Relaxed structures from a DFT study of interstitial C in La2O3 (P-3m1)

They can include metastable forms and reference structures, such as a clean host or a free molecule. Learned potentials proposed many of the starting structures, and made any amorphous part.

A periodic cell (CLa48O72, charge +4), relaxed in r2SCAN:
121
Lattice="-11.8058 -6.8161 0 0 -13.6322 0 -7.8705 0 12.2532" pbc="T T T"
O -3.821 -13.697 0.036
O -11.826 -13.544 0.036
O -9.877 -10.316 0.003
O -1.881 -10.29 0.027
O -7.823 -6.707 0.013
O -5.99 -3.461 0.055
O -1.695 -3.268 0.144
O -9.839 -17.37 0.158
La -9.617 -8.072 0.628
La -11.801 -11.459 1.447
La -11.832 -18.178 1.492
La -9.831 -14.776 1.512
La -5.884 -14.763 1.501
La -7.878 -11.358 1.502
La -3.906 -11.383 1.512
La -5.91 -7.957 1.499
La -1.986 -7.976 1.484
La -3.936 -4.56 1.508
La -7.793 -4.5 1.456
La -1.965 -1.125 1.503
O -11.802 -15.919 2.122
O -7.854 -15.888 2.138
O -5.891 -12.484 2.129
O -3.956 -9.119 2.132
O -8.029 -8.997 2.115
O -1.974 -5.701 2.129
O -3.911 -2.28 2.137
O -9.83 -12.52 2.158
O -1.943 -12.523 2.186
O -5.89 -5.685 2.16
O -10.198 -6.506 2.55
O -11.239 -8.508 2.551
C -10.496 -7.621 3.126
O -11.706 -18.174 3.929
O -13.787 -14.795 3.919
O -9.842 -14.765 3.921
O -5.881 -14.767 3.936
O -11.842 -11.271 3.86
O -7.852 -11.342 3.914
O -5.924 -7.98 3.911
O -8.006 -4.574 3.863
O -3.958 -4.557 3.917
O -3.91 -11.379 3.956
O -13.698 -8.057 3.951
O -10 -7.876 4.288
La -13.725 -19.339 4.612
La -11.814 -15.886 4.576
La -7.862 -15.877 4.581
La -13.799 -12.528 4.567
La -9.85 -12.483 4.584
La -5.887 -12.502 4.589
La -7.81 -9.129 4.605
La -3.941 -9.101 4.586
La -5.943 -5.689 4.58
La -3.94 -2.296 4.584
La -11.981 -9.283 5.007
La -9.822 -5.453 4.993
O -5.972 -10.172 6.048
O -13.75 -17.07 6.138
O -9.831 -16.99 6.101
O -11.803 -13.606 6.085
O -7.875 -13.64 6.075
O -13.801 -10.348 6.064
O -9.841 -10.276 6.079
O -15.677 -6.824 6.126
O -7.864 -6.795 6.095
O -3.945 -6.807 6.093
O -5.946 -3.456 6.078
O -11.905 -6.734 6.183
La -15.718 -18.161 7.591
La -13.773 -14.787 7.605
La -9.832 -14.77 7.578
La -15.73 -11.448 7.562
La -7.898 -11.37 7.577
La -9.836 -7.962 7.641
La -5.912 -7.98 7.623
La -13.781 -7.855 7.623
La -5.877 -1.142 7.578
La -11.804 -11.457 7.705
La -7.793 -4.552 7.665
La -11.852 -4.509 7.701
O -5.899 -12.511 8.212
O -15.716 -9.13 8.204
O -11.825 -9.122 8.175
O -9.837 -5.674 8.225
O -15.742 -15.892 8.271
O -11.808 -15.879 8.295
O -13.772 -12.542 8.309
O -9.824 -12.521 8.291
O -7.895 -9.091 8.278
O -5.892 -5.737 8.305
O -7.831 -2.259 8.255
O -13.782 -5.634 8.352
O -15.737 -18.146 10.036
O -9.847 -14.784 10.023
O -15.733 -11.424 10.014
O -7.869 -11.344 10.021
O -13.743 -7.939 10.022
O -13.758 -14.792 10.104
O -11.796 -11.378 10.119
O -9.852 -7.968 10.066
O -7.872 -4.576 10.052
O -17.733 -14.849 10.152
O -17.624 -7.99 10.223
O -11.762 -4.508 10.167
La -15.592 -9.215 10.538
La -17.705 -19.235 10.607
La -7.934 -2.3 10.633
La -15.706 -15.896 10.712
La -11.793 -15.852 10.732
La -17.693 -12.55 10.732
La -13.786 -12.522 10.749
La -9.804 -12.523 10.73
La -11.824 -9.096 10.725
La -7.917 -9.12 10.716
La -9.829 -5.721 10.717
La -13.765 -5.662 10.757
O -15.732 -13.607 12.211
O -13.835 -10.19 12.165
O -11.816 -6.864 12.219
O -7.856 -0.046 12.194

A periodic cell (CLa48O72, atomic moments summing to 1.2 μB), relaxed in r2SCAN:
121
Lattice="-11.8058 -6.8161 0 0 -13.6322 0 -7.8705 0 12.2532" pbc="T T T"
O -5.899 -17.026 0.015
O -5.872 -10.23 0.019
O -3.903 -6.826 0
O -0.018 -6.837 0.022
O -1.979 -3.402 0.002
La -11.841 -18.166 1.5
La -9.895 -14.751 1.464
La -5.917 -14.788 1.49
La -11.825 -11.359 1.506
La -7.876 -11.379 1.505
La -3.946 -11.366 1.517
La -9.84 -7.965 1.49
La -5.898 -7.993 1.468
La -1.986 -7.949 1.518
La -7.897 -4.559 1.454
La -3.949 -4.528 1.493
La -1.945 -1.116 1.471
O -7.924 -15.883 2.106
O -7.878 -9.107 2.142
O -9.892 -5.701 2.099
O -5.902 -5.722 2.106
O -3.909 -2.243 2.124
O -11.836 -15.906 2.17
O -9.854 -12.484 2.155
O -5.912 -12.519 2.167
O -1.986 -12.488 2.171
O -11.802 -9.094 2.151
O -3.935 -9.102 2.177
O -1.988 -5.67 2.171
O -7.94 -4.585 3.78
O -11.819 -18.17 3.949
O -5.923 -14.815 3.92
O -9.906 -14.743 3.911
O -9.833 -7.955 3.938
O -5.919 -8.006 3.916
O -13.717 -7.921 3.927
O -3.981 -4.524 3.919
O -13.799 -14.759 3.966
O -11.829 -11.354 3.958
O -7.88 -11.378 3.951
O -3.955 -11.377 3.968
La -7.976 -15.872 4.504
La -5.928 -5.767 4.505
La -3.853 -2.215 4.544
La -13.774 -19.299 4.62
La -11.838 -15.899 4.618
La -13.815 -12.484 4.617
La -9.864 -12.49 4.61
La -5.921 -12.536 4.615
La -11.789 -9.084 4.61
La -7.883 -9.113 4.605
La -3.948 -9.108 4.621
La -9.84 -5.671 4.578
O -6.649 -3.824 5.852
O -15.739 -20.443 6.126
O -13.786 -17.042 6.131
O -9.879 -17.046 6.106
O -11.814 -13.633 6.122
O -7.895 -13.638 6.095
O -13.767 -10.217 6.139
O -9.839 -10.221 6.117
O -5.913 -10.222 6.124
O -11.816 -6.815 6.135
O -7.891 -6.836 6.127
O -3.942 -6.821 6.109
C -5.585 -3.228 6.311
La -15.747 -18.146 7.643
La -13.758 -14.777 7.637
La -9.814 -14.78 7.629
La -11.786 -11.37 7.629
La -7.875 -11.331 7.63
La -9.852 -7.956 7.629
La -5.905 -7.913 7.634
La -11.831 -4.55 7.637
La -15.643 -11.363 7.747
La -13.769 -7.947 7.659
La -5.866 -1.049 7.747
La -7.969 -4.601 7.757
O -15.747 -15.883 8.295
O -11.799 -15.911 8.29
O -13.716 -12.529 8.332
O -9.824 -12.504 8.278
O -5.907 -12.428 8.332
O -11.806 -9.098 8.293
O -7.87 -9.072 8.288
O -13.796 -5.671 8.309
O -9.908 -5.71 8.346
O -5.895 -5.645 8.321
O -7.846 -2.281 8.316
O -15.699 -9.051 8.409
O -15.747 -18.154 10.109
O -13.772 -14.782 10.092
O -9.835 -14.777 10.074
O -17.716 -14.746 10.086
O -15.701 -11.367 10.147
O -11.792 -11.362 10.075
O -7.888 -11.346 10.077
O -9.839 -7.961 10.082
O -17.712 -7.911 10.148
O -13.744 -7.937 10.126
O -11.827 -4.54 10.102
O -7.908 -4.567 10.156
La -15.75 -15.881 10.744
La -11.799 -15.906 10.743
La -9.836 -12.502 10.731
La -11.791 -9.101 10.745
La -7.876 -9.079 10.736
La -17.729 -19.266 10.781
La -17.699 -12.479 10.762
La -13.732 -12.516 10.781
La -15.727 -9.071 10.788
La -13.786 -5.672 10.755
La -9.883 -5.706 10.794
La -7.872 -2.272 10.759
O -17.755 -17.029 12.227
O -15.75 -13.628 12.243
O -11.806 -13.615 12.229
O -7.923 -13.631 12.236
O -17.715 -10.231 12.239
O -15.742 -6.821 12.248
O -9.851 -10.226 12.251

A periodic cell (CLa48O72, charge -2), relaxed in r2SCAN:
121
Lattice="-11.8058 -6.8161 0 0 -13.6322 0 -7.8705 0 12.2532" pbc="T T T"
O -5.896 -17.027 0.006
O -9.741 -10.328 0.042
O -7.752 -6.835 0.037
O -1.906 -3.369 0.022
C -11.404 -7.04 0.406
La -11.74 -18.316 1.513
La -9.857 -14.802 1.518
La -5.873 -14.764 1.505
La -7.877 -11.37 1.535
La -3.933 -11.373 1.5
La -5.894 -7.951 1.528
La -1.976 -7.982 1.495
La -3.903 -4.522 1.517
La -1.794 -1.145 1.532
La -11.779 -11.376 1.558
La -9.773 -7.963 1.641
La -7.834 -4.547 1.551
O -11.816 -15.932 2.144
O -7.86 -15.888 2.167
O -9.84 -12.541 2.212
O -5.904 -12.509 2.19
O -1.997 -12.489 2.211
O -3.94 -9.105 2.182
O -5.858 -5.663 2.192
O -1.959 -5.695 2.171
O -3.902 -2.256 2.159
O -7.751 -9.161 2.279
O -11.761 -9.245 2.393
O -9.693 -5.597 2.372
O -13.791 -14.794 3.936
O -11.798 -18.195 3.983
O -9.85 -14.807 3.964
O -5.877 -14.775 3.963
O -7.88 -11.395 4.008
O -3.956 -11.366 3.966
O -13.735 -7.952 4.015
O -5.884 -7.929 3.989
O -7.789 -4.493 4.033
O -3.904 -4.528 3.959
O -11.812 -11.439 4.068
O -9.798 -7.938 4.152
La -13.77 -19.303 4.616
La -11.829 -15.93 4.596
La -7.853 -15.879 4.628
La -13.784 -12.544 4.622
La -5.901 -12.505 4.629
La -3.946 -9.109 4.622
La -5.869 -5.674 4.644
La -3.9 -2.262 4.604
La -9.831 -12.535 4.655
La -11.771 -9.117 4.69
La -7.827 -9.114 4.67
La -9.795 -5.637 4.686
O -15.734 -20.438 6.137
O -13.812 -17.046 6.116
O -9.853 -17.031 6.142
O -11.877 -13.724 6.113
O -7.876 -13.66 6.089
O -9.828 -10.238 6.134
O -5.905 -10.218 6.113
O -3.948 -6.827 6.12
O -13.803 -10.232 6.157
O -7.798 -6.761 6.182
O -11.832 -6.742 6.203
O -5.857 -3.396 6.168
La -13.807 -14.788 7.624
La -9.892 -14.805 7.597
La -15.757 -11.327 7.638
La -11.897 -11.326 7.56
La -7.91 -11.348 7.611
La -13.792 -7.915 7.633
La -9.843 -7.916 7.611
La -5.918 -7.924 7.649
La -11.822 -4.56 7.648
La -5.908 -1.136 7.628
La -15.773 -18.183 7.651
La -7.85 -4.517 7.657
O -9.923 -12.485 8.166
O -11.807 -9.044 8.227
O -15.781 -15.923 8.308
O -11.867 -15.937 8.284
O -13.821 -12.526 8.254
O -5.938 -12.487 8.252
O -15.733 -9.07 8.301
O -7.884 -9.061 8.259
O -13.798 -5.651 8.326
O -5.903 -5.669 8.327
O -9.822 -5.649 8.302
O -7.888 -2.248 8.257
O -9.941 -14.788 9.96
O -11.976 -11.265 9.951
O -7.929 -11.306 9.989
O -17.708 -7.95 10.017
O -9.842 -7.917 10.046
O -15.781 -18.199 10.107
O -17.738 -14.772 10.1
O -13.82 -14.788 10.065
O -15.766 -11.333 10.067
O -13.792 -7.927 10.066
O -11.799 -4.54 10.115
O -7.862 -4.49 10.104
La -10.037 -12.415 10.581
La -11.84 -15.881 10.732
La -13.831 -12.501 10.73
La -7.909 -9.094 10.726
La -11.828 -9.049 10.72
La -9.82 -5.655 10.748
La -17.775 -19.32 10.754
La -15.78 -15.919 10.754
La -17.716 -12.473 10.773
La -15.761 -9.073 10.762
La -13.794 -5.675 10.773
La -7.912 -2.186 10.761
O -8.535 -13.331 11.924
O -17.717 -17.082 12.247
O -15.759 -13.633 12.235
O -11.959 -13.544 12.15
O -9.994 -10.154 12.155
O -11.793 -6.82 12.248
O -7.884 -6.822 12.248
O -13.798 -10.211 12.25

A periodic cell (CLa48O72, charge -1, atomic moments summing to 0.6 μB), relaxed in r2SCAN:
121
Lattice="-11.8058 -6.8161 0 0 -13.6322 0 -7.8705 0 12.2532" pbc="T T T"
O -3.991 -13.719 0.049
O -1.952 -10.17 0.02
O -3.928 -6.817 -0.001
O -2.03 -3.47 0.032
O -0.445 -0.685 0.125
La -5.93 -14.766 1.515
La -9.833 -14.742 1.503
La -11.821 -11.358 1.531
La -3.897 -11.382 1.502
La -7.866 -11.333 1.497
La -5.92 -7.954 1.483
La -1.972 -7.958 1.504
La -9.939 -7.924 1.505
La -7.872 -4.557 1.521
La -3.951 -4.581 1.511
La -11.76 -18.103 1.56
La -2.11 -1.255 1.653
O -7.915 -9.055 2.122
O -7.891 -15.902 2.174
O -11.789 -15.845 2.195
O -9.825 -12.475 2.16
O -5.901 -12.476 2.16
O -1.929 -12.543 2.158
O -3.941 -9.106 2.152
O -5.91 -5.692 2.179
O -1.97 -5.693 2.183
O -11.849 -9.155 2.319
O -9.799 -5.651 2.301
O -4.06 -2.352 2.257
O -3.912 -11.374 3.938
O -7.864 -11.329 3.94
O -5.911 -7.959 3.926
O -11.82 -18.148 4.014
O -13.787 -14.782 3.959
O -9.839 -14.75 3.964
O -5.928 -14.739 3.979
O -11.804 -11.409 3.994
O -9.862 -7.951 3.992
O -3.931 -4.577 3.975
O -7.842 -4.521 3.989
O -13.835 -7.988 4.053
La -13.765 -19.33 4.62
La -11.811 -15.881 4.638
La -7.882 -15.891 4.622
La -13.779 -12.512 4.631
La -9.823 -12.488 4.612
La -5.9 -12.478 4.611
La -7.884 -9.058 4.589
La -3.948 -9.095 4.596
La -9.828 -5.67 4.645
La -5.9 -5.688 4.614
La -11.813 -9.123 4.667
La -4.002 -2.313 4.681
O -13.795 -17.036 6.135
O -9.841 -17.027 6.115
O -15.738 -13.637 6.125
O -11.822 -13.648 6.141
O -7.876 -13.611 6.098
O -3.942 -13.623 6.126
O -9.841 -10.229 6.12
O -5.877 -10.18 6.08
O -11.822 -6.825 6.134
O -7.848 -6.792 6.097
O -5.87 -3.416 6.107
O -13.789 -10.273 6.157
La -15.698 -18.147 7.585
La -13.773 -14.762 7.634
La -9.841 -14.773 7.604
La -15.723 -11.357 7.649
La -7.877 -11.319 7.576
La -13.768 -7.96 7.626
La -9.855 -7.946 7.617
La -5.886 -7.937 7.614
La -7.86 -4.567 7.586
La -11.805 -4.544 7.621
La -5.893 -1.099 7.609
La -11.794 -11.385 7.656
O -5.875 -12.452 8.194
O -7.871 -9.017 8.231
O -7.846 -2.298 8.212
O -15.738 -15.874 8.28
O -11.822 -15.912 8.269
O -13.765 -12.494 8.325
O -9.827 -12.506 8.267
O -15.741 -9.082 8.281
O -11.804 -9.113 8.289
O -13.758 -5.699 8.267
O -9.84 -5.681 8.258
O -5.888 -5.668 8.286
O -7.881 -11.247 9.907
O -15.646 -18.104 10.009
O -9.832 -14.806 9.982
O -17.699 -7.93 10.022
O -7.882 -4.592 10.03
O -17.703 -14.756 10.07
O -13.761 -14.757 10.08
O -11.772 -11.381 10.122
O -15.737 -11.341 10.1
O -13.766 -7.965 10.069
O -9.855 -7.947 10.061
O -11.795 -4.542 10.061
La -17.653 -19.194 10.643
La -7.846 -2.345 10.633
La -15.723 -15.878 10.733
La -11.791 -15.9 10.732
La -17.707 -12.495 10.738
La -9.743 -12.533 10.74
La -15.756 -9.052 10.73
La -11.801 -9.106 10.743
La -7.876 -9.073 10.703
La -13.767 -5.679 10.73
La -9.85 -5.687 10.732
La -13.762 -12.489 10.759
C -19.352 -20.041 12.118
O -17.687 -17.005 12.236
O -13.775 -17.039 12.249
O -17.763 -10.223 12.209
O -13.771 -10.223 12.249
O -15.638 -6.753 12.215
O -7.874 -6.801 12.241
O -15.744 -13.621 12.251

A periodic cell (CLa48O72, charge +1, atomic moments summing to 0.6 μB), relaxed in r2SCAN:
121
Lattice="-11.8058 -6.8161 0 0 -13.6322 0 -7.8705 0 12.2532" pbc="T T T"
O -5.885 -16.997 0.018
O -11.792 -13.656 0.003
O -3.935 -13.622 0.012
O -0.2 -0.145 0.049
O -9.894 -10.269 0.076
O -1.904 -10.286 0.066
C -8.423 -6.924 0.489
O -9.393 -5.993 1.04
La -11.796 -18.223 1.38
La -9.842 -14.786 1.501
La -5.853 -14.713 1.514
La -11.846 -11.468 1.532
La -7.861 -11.425 1.544
La -3.9 -11.351 1.517
La -1.964 -8.007 1.49
La -3.895 -4.556 1.509
La -7.671 -4.333 1.49
La -1.995 -1.14 1.524
La -10.003 -8.327 1.62
La -5.963 -7.977 1.558
O -11.804 -15.983 2.126
O -7.826 -15.794 2.209
O -9.845 -12.524 2.197
O -5.861 -12.471 2.189
O -1.929 -12.465 2.167
O -3.968 -9.074 2.15
O -5.861 -5.67 2.199
O -1.986 -5.749 2.182
O -3.957 -2.287 2.188
O -11.998 -9.25 2.29
O -7.882 -9.223 2.279
O -11.572 -18.326 3.744
O -13.747 -14.824 3.934
O -7.956 -4.57 3.869
O -9.852 -14.81 3.968
O -5.889 -14.752 3.99
O -11.815 -11.425 4.014
O -7.87 -11.426 4.021
O -3.886 -11.354 3.967
O -5.916 -7.962 3.957
O -13.795 -7.922 4.007
O -9.891 -7.934 3.964
O -3.919 -4.546 3.971
La -13.687 -19.297 4.585
La -11.782 -15.996 4.551
La -7.864 -15.901 4.636
La -13.786 -12.548 4.623
La -9.852 -12.54 4.639
La -5.866 -12.488 4.637
La -7.874 -9.133 4.649
La -3.933 -9.084 4.608
La -5.905 -5.679 4.604
La -3.94 -2.276 4.622
La -11.874 -9.141 4.69
La -9.78 -5.74 4.845
O -13.623 -17.091 6.027
O -13.765 -10.208 6.132
O -5.9 -10.213 6.093
O -11.768 -6.774 6.112
O -7.854 -6.82 6.103
O -3.931 -6.809 6.076
O -9.853 -3.468 6.119
O -5.946 -3.435 6.095
O -11.81 -13.666 6.156
O -7.891 -13.679 6.151
O -9.847 -10.215 6.154
O -15.735 -6.802 6.162
La -15.721 -18.172 7.576
La -9.842 -14.752 7.614
La -13.723 -14.746 7.606
La -15.736 -11.356 7.612
La -11.81 -11.351 7.649
La -7.878 -11.368 7.628
La -13.805 -7.929 7.612
La -5.886 -7.949 7.599
La -11.747 -4.51 7.613
La -5.916 -1.117 7.625
La -9.84 -7.995 7.677
La -7.827 -4.532 7.673
O -15.705 -15.879 8.204
O -5.899 -12.468 8.243
O -13.721 -5.648 8.23
O -11.799 -15.883 8.291
O -13.78 -12.48 8.291
O -9.841 -12.478 8.298
O -15.757 -9.095 8.273
O -11.834 -9.072 8.297
O -7.852 -9.107 8.29
O -9.79 -5.715 8.267
O -5.877 -5.681 8.284
O -7.877 -2.272 8.293
O -15.718 -18.116 9.967
O -17.695 -14.752 10.031
O -9.848 -14.757 10.045
O -11.697 -4.483 10.026
O -13.755 -14.742 10.064
O -7.846 -11.381 10.13
O -15.752 -11.328 10.079
O -11.814 -11.336 10.104
O -9.835 -7.989 10.098
O -17.709 -7.919 10.053
O -13.811 -7.919 10.054
O -7.843 -4.542 10.092
La -13.637 -5.595 10.607
La -17.666 -19.264 10.684
La -15.731 -15.869 10.672
La -11.784 -15.871 10.732
La -17.693 -12.501 10.741
La -13.784 -12.479 10.741
La -9.856 -12.507 10.74
La -15.756 -9.102 10.716
La -7.835 -9.079 10.732
La -11.858 -9.05 10.742
La -9.808 -5.691 10.739
La -7.897 -2.247 10.736
O -15.328 -6.284 12.072
O -17.659 -16.888 12.233
O -15.73 -13.597 12.23
O -13.814 -10.17 12.234
O -11.766 -6.786 12.172
O -9.855 -3.434 12.243

A periodic cell (CLa48O72, charge +3, atomic moments summing to 0.6 μB), relaxed in r2SCAN:
121
Lattice="-11.8058 -6.8161 0 0 -13.6322 0 -7.8705 0 12.2532" pbc="T T T"
O -3.84 -13.687 0.026
O -9.86 -10.316 0.027
O -1.9 -10.273 0.028
O -3.941 -6.841 0.004
O -7.816 -6.71 0.045
O -11.81 -13.526 0.052
O -5.99 -3.461 0.065
O -1.71 -3.266 0.144
O -9.842 -17.338 0.164
La -9.599 -8.079 0.788
La -11.832 -18.176 1.512
La -9.829 -14.771 1.527
La -5.888 -14.774 1.516
La -11.781 -11.41 1.475
La -7.855 -11.387 1.508
La -3.907 -11.379 1.518
La -5.876 -7.95 1.501
La -1.974 -7.948 1.508
La -3.932 -4.554 1.523
La -7.805 -4.52 1.472
La -1.956 -1.127 1.523
O -11.801 -15.902 2.139
O -7.933 -9.051 2.091
O -1.954 -5.673 2.147
O -3.916 -2.283 2.148
O -7.86 -15.9 2.156
O -9.827 -12.516 2.178
O -5.877 -12.498 2.152
O -1.95 -12.517 2.188
O -3.934 -9.114 2.152
O -5.883 -5.68 2.18
O -11.367 -8.498 2.443
O -10.277 -6.403 2.45
C -10.769 -7.472 3.147
O -13.784 -14.77 3.942
O -9.836 -14.763 3.949
O -11.818 -11.254 3.874
O -7.846 -11.346 3.933
O -5.913 -7.973 3.927
O -8.003 -4.589 3.87
O -3.947 -4.561 3.944
O -11.753 -18.132 3.962
O -5.891 -14.773 3.954
O -3.905 -11.378 3.97
O -13.77 -8.035 3.978
O -9.908 -7.918 4.111
La -13.72 -19.344 4.611
La -11.815 -15.876 4.599
La -7.867 -15.899 4.597
La -13.769 -12.498 4.585
La -9.842 -12.474 4.598
La -5.881 -12.504 4.606
La -7.835 -9.111 4.584
La -3.933 -9.101 4.605
La -5.941 -5.689 4.595
La -3.949 -2.298 4.609
La -11.929 -9.186 4.924
La -9.856 -5.537 4.914
O -11.8 -13.589 6.086
O -7.861 -13.635 6.093
O -13.756 -10.306 6.082
O -9.838 -10.241 6.1
O -5.942 -10.182 6.093
O -7.883 -6.801 6.108
O -3.945 -6.809 6.125
O -5.95 -3.462 6.088
O -9.82 -3.407 6.116
O -13.769 -17.046 6.163
O -15.706 -6.826 6.162
O -11.87 -6.765 6.197
La -15.718 -18.167 7.614
La -13.777 -14.787 7.62
La -9.82 -14.76 7.59
La -15.729 -11.442 7.584
La -7.88 -11.357 7.591
La -5.907 -7.981 7.635
La -13.773 -7.882 7.643
La -5.872 -1.134 7.604
La -11.8 -11.423 7.69
La -9.831 -7.957 7.658
La -11.834 -4.511 7.705
La -7.817 -4.549 7.669
O -5.901 -12.515 8.248
O -15.715 -9.133 8.237
O -11.813 -9.106 8.236
O -15.742 -15.895 8.299
O -11.801 -15.879 8.294
O -13.766 -12.532 8.311
O -9.817 -12.511 8.284
O -7.885 -9.081 8.301
O -9.84 -5.675 8.273
O -5.895 -5.728 8.311
O -7.828 -2.253 8.272
O -13.768 -5.646 8.352
O -9.844 -14.783 10.019
O -15.727 -11.421 10.036
O -7.864 -11.33 10.029
O -15.739 -18.155 10.059
O -13.755 -14.798 10.111
O -11.792 -11.375 10.107
O -9.839 -7.956 10.098
O -13.749 -7.941 10.053
O -7.867 -4.56 10.068
O -17.724 -14.836 10.165
O -17.616 -7.991 10.238
O -11.764 -4.502 10.177
La -17.72 -19.254 10.646
La -15.604 -9.206 10.586
La -15.708 -15.901 10.73
La -11.78 -15.847 10.742
La -17.698 -12.538 10.744
La -9.794 -12.521 10.738
La -11.811 -9.104 10.738
La -7.908 -9.113 10.738
La -9.818 -5.705 10.74
La -7.915 -2.274 10.664
La -13.764 -12.521 10.753
La -13.767 -5.66 10.764
O -7.892 -13.649 12.125
O -15.724 -13.618 12.246
O -13.787 -10.225 12.174

A periodic cell (CLa24O36, charge +2), relaxed in r2SCAN:
61
Lattice="7.8705 0 -6.1266 -3.9353 6.8161 -6.1266 3.9353 6.8161 6.1266" pbc="T T T"
C 4.394 5.849 -9.393
O 5.387 5.775 -8.519
O 2.016 5.604 -8.292
O 4.016 9.099 -8.243
La 2.045 7.894 -7.615
La 6.006 8.049 -7.645
La 3.76 4.361 -7.163
O 7.657 6.764 -6.253
O 5.862 3.509 -6.213
O 0.18 6.814 -6.089
O 2.004 10.218 -6.087
O 6.089 10.24 -6.082
O 3.868 6.792 -6.028
La -1.688 5.816 -5.135
La 7.943 2.185 -4.561
La 5.904 5.679 -4.58
La 0.122 9.142 -4.646
La 3.945 9.068 -4.643
La 7.831 9.117 -4.568
La 5.912 12.582 -4.641
La 3.922 2.198 -4.511
La 1.95 5.742 -4.521
O -1.803 7.992 -4.054
O 3.906 4.497 -3.987
O 3.97 11.38 -4.005
O 5.898 1.174 -3.927
O 7.869 4.509 -3.948
O -0.111 4.669 -3.909
O 5.919 7.95 -3.937
O 1.997 7.98 -3.891
O 8.048 11.455 -3.745
O -0.084 2.323 -2.239
O 9.808 5.698 -2.187
O 3.927 9.077 -2.205
O 0.053 9.151 -2.186
O 3.943 2.246 -2.114
O 1.95 5.694 -2.125
O 5.892 5.653 -2.14
O 7.799 9.115 -2.123
O 2.017 12.554 -2.083
La 1.876 1.257 -1.572
La 3.992 11.32 -1.624
La -0.046 4.549 -1.469
La 3.913 4.538 -1.49
La 7.855 4.553 -1.502
La 5.838 7.915 -1.48
La 1.982 7.959 -1.477
La 9.801 7.972 -1.524
La -0.012 11.414 -1.54
O 1.824 3.471 -0.135
O 3.929 6.863 -0.036
O 5.785 10.199 0
O 1.974 10.309 0.045
O 7.918 6.835 0.086
La 1.945 5.665 1.511
La 5.923 5.712 1.507
La 3.848 9.158 1.487
O 3.937 4.603 2.136
O 1.877 7.941 2.109
O 5.84 7.988 2.176
O 3.91 6.868 6.047

A periodic cell (CLa24O36, charge +2), relaxed in r2SCAN:
61
Lattice="7.8705 0 -6.1266 -3.9353 6.8161 -6.1266 3.9353 6.8161 6.1266" pbc="T T T"
O 4.052 9.053 -8.46
O 5.82 5.604 -8.318
O 1.845 5.778 -8.106
La 2.114 8.045 -7.718
La 5.949 7.923 -7.582
La 3.83 4.512 -7.546
O 7.815 6.839 -6.195
O 4.022 6.895 -6.176
O 5.879 10.069 -6.148
O 2.045 10.209 -6.092
O 7.683 13.341 -6.061
O 5.945 3.373 -6.046
O -0.598 7.129 -5.783
C -1.681 7.76 -5.332
La 7.853 2.313 -4.757
La 3.999 2.269 -4.666
La 1.957 5.63 -4.626
La 5.9 5.635 -4.603
La 4.003 9.043 -4.627
La 7.804 8.982 -4.557
La 0.301 9.379 -4.597
La 5.859 12.509 -4.588
La -2.175 5.267 -4.537
O 1.979 7.916 -4.05
O 5.96 1.158 -3.974
O -0.038 4.516 -4.033
O 3.888 4.544 -4.016
O 7.867 4.523 -4.009
O -1.766 7.809 -4.035
O 5.894 7.875 -3.876
O 3.936 11.302 -3.912
O 7.671 11.213 -3.797
O 1.918 5.671 -2.273
O 0.022 9.136 -2.259
O -0.045 2.276 -2.175
O 3.989 2.256 -2.196
O 9.817 5.641 -2.214
O 3.897 9.048 -2.16
O 2.029 12.546 -2.161
O 5.911 5.619 -2.141
O 7.853 9.027 -2.048
La 1.949 1.209 -1.71
La 7.907 4.504 -1.561
La -0.026 4.558 -1.546
La 3.884 4.565 -1.544
La 1.933 7.905 -1.548
La 5.864 7.899 -1.469
La 9.808 7.89 -1.519
La 3.906 11.254 -1.542
La -0.009 11.406 -1.509
O 3.853 6.828 -0.077
O 5.844 10.257 -0.053
O 2.03 3.653 -0.044
O 7.929 6.735 0.053
O 1.876 10.183 0.077
La 3.887 9.04 1.448
La 1.976 5.678 1.475
La 6.016 5.72 1.478
O 5.909 7.992 2.011
O 4.019 4.704 2.178
O 1.938 7.947 2.181

A periodic cell (CLa24O36, charge -2), relaxed in r2SCAN:
61
Lattice="7.8705 0 -6.1266 -3.9353 6.8161 -6.1266 3.9353 6.8161 6.1266" pbc="T T T"
O 3.961 9.135 -8.258
O 5.941 5.707 -8.218
O 2.018 5.707 -8.101
La 4.002 4.507 -7.587
La 1.99 8.026 -7.586
La 5.96 8.016 -7.615
O 5.875 3.403 -6.158
O 2.03 3.388 -6.105
C -3.768 6.912 -6.054
O 0.038 6.888 -6.097
O 5.907 10.075 -6.084
O 2.022 10.235 -6.126
O 3.997 6.885 -6.049
La 3.953 2.286 -4.61
La 7.887 2.271 -4.581
La -1.945 5.737 -4.564
La 2.005 5.731 -4.641
La 5.913 5.713 -4.641
La 0.039 9.123 -4.619
La 4.001 9.104 -4.623
La 7.888 9.1 -4.622
La 5.94 12.502 -4.423
O 0.085 4.592 -3.97
O 3.947 4.574 -3.97
O 7.838 4.586 -4.044
O 2.004 7.984 -3.951
O 5.871 1.171 -3.868
O -1.888 8.028 -3.902
O 5.948 7.95 -3.922
O 3.971 11.345 -3.908
O 7.924 11.316 -3.868
O 9.779 5.642 -2.469
O 0.035 2.361 -2.297
O 2.067 12.526 -2.288
O 3.98 2.339 -2.151
O 2 5.727 -2.164
O 5.935 5.667 -2.194
O 0.067 9.135 -2.174
O 3.98 9.115 -2.15
O 7.901 9.081 -2.174
La 7.942 4.608 -1.558
La 9.922 7.965 -1.565
La 0.074 11.447 -1.565
La 1.97 1.16 -1.518
La 0.048 4.555 -1.522
La 3.964 4.581 -1.513
La 5.949 7.945 -1.495
La 2.011 8.006 -1.51
La 3.928 11.38 -1.476
O 10.748 6.203 -0.293
O 4.003 6.845 -0.066
O 2.044 10.284 -0.062
O 1.982 3.459 -0.044
O 7.749 6.822 -0.012
O 0.019 6.892 -0.014
La 1.978 5.696 1.41
La 5.972 5.701 1.464
La 3.992 9.14 1.467
O 3.988 4.575 2.079
O 2.021 8.001 2.067
O 5.93 7.983 2.145
